Tetragonal LuRu2GeSi from first principles

This crystal was built from LaRu2GeSi (I4mm) by replacing La by Lu.

How was it computed?
VASP relaxed the cell in PBEsol, with PBE PAW potentials (Si, Ge_d, Ru_pv, Lu), a 500 eV cutoff, Gaussian smearing of 0.1 eV. A copy was also relaxed with the machine-learned potential SevenNet-0 and r2SCAN (VASP).

Computing times, on virtual CPUs of a shared Intel Xeon server
Method | k-points | One run
PBEsol (VASP) | 9×9×9 | not given
r2SCAN (VASP) | 9×9×9 | not given
MVS (VASP) | 9×9×9 | not given
SevenNet-0 | n/a | under 1 s on 1 CPU
PBEsol+DMFT (w2dynamics) | 12×12×12 | 6.1 min on 8 CPUs
One run is the wall time to compute the 5-atom cell from scratch, at fixed geometry with those k-points, plus any analysis of its bands, orbitals and charges, which differs between methods. DMFT's k-points and times are for primitive cells, which can have fewer atoms, and one run covers its bands and all the iterations of its loop.

The density of states is a broadened average over interpolated bands, and can be 20% or more from the value at the Fermi level itself.

Where are the atoms?
The crystal is tetragonal (I4mm). Its primitive cell in POSCAR format:
LuRu2GeSi
1.0
-4.1471 0 0
0 -4.1471 0
-2.0735 2.0735 4.7754
Si Ge Ru Lu
1 1 2 1
Direct
0.6326 0.3674 0.7348
0.3757 0.6243 0.2486
0.7446 0.7554 0.5107
0.2446 0.2554 0.5107
0.0005 0.9995 0.9991

What is known of its stability?
At 0 K, SevenNet-0 finds no imaginary vibration in a supercell of 40 atoms.

What does the calculation predict?
Formation energy (eV/atom): PBEsol gives −0.745, SevenNet-0 gives −0.777, r2SCAN gives −0.796
Volume per atom (Å³): PBEsol gives 16.43, SevenNet-0 gives 17.07, r2SCAN gives 16.69
Bulk modulus (GPa): SevenNet-0 gives 147
Density of states at E_F (states/eV per atom): PBEsol gives 0.54, r2SCAN gives 0.47

It has no band gap in PBEsol, and the states at the Fermi level are mainly Ru d. Dynamical mean-field theory (PBEsol+DMFT in w2dynamics; U = 4.7 eV and J = 0.62 eV on Ru d; no 4f states) describes the paramagnet at 600 K. Such results depend on U and J. The paramagnet is a Fermi liquid. It has a mass enhancement of 1.1 and no large unscreened d moment.